Relaxed structures: Sn2Nb2O7

In Sn2Nb2O7, a fraction x of the Nb atoms was replaced by Ta. Every composition used one cell of 11 atoms with 2 of these sites, and the atoms and the lattice relaxed.

Sn2TaNbO7 (Cm), relaxed in PBEsol:
{"group": "Cm", "cell": {"a": 8.115, "b": 6.892, "c": 5.447, "beta": 93.65}, "sites": [["Nb", "2a", 0.26, 0.5, 0.491], ["O", "2a", 0.001, 0, 0.4958], ["O", "2a", 0.1085, 0.5, 0.2091], ["O", "2a", 0.3952, 0, 0.7931], ["O", "4b", 0.2032, 0.2997, 0.6982], ["O", "4b", 0.3021, 0.1933, 0.2917], ["Sn", "4b", 0.4922, 0.2455, 0.009], ["Ta", "2a", 0.2401, 0, 0.5131]]}

Sn2Ta2O7 (C2/m), relaxed in PBEsol (doubtful: two programs disagree under PBEsol):
{"group": "C2/m", "cell": {"a": 8.173, "b": 6.756, "c": 5.468, "beta": 93.06}, "sites": [["O", "2c", 0, 0, 0.5], ["O", "4i", 0.1068, 0.5, 0.2052], ["O", "8j", 0.1986, 0.301, 0.7008], ["Sn", "4g", 0, 0.2526, 0], ["Ta", "4i", 0.2382, 0, 0.52]]}
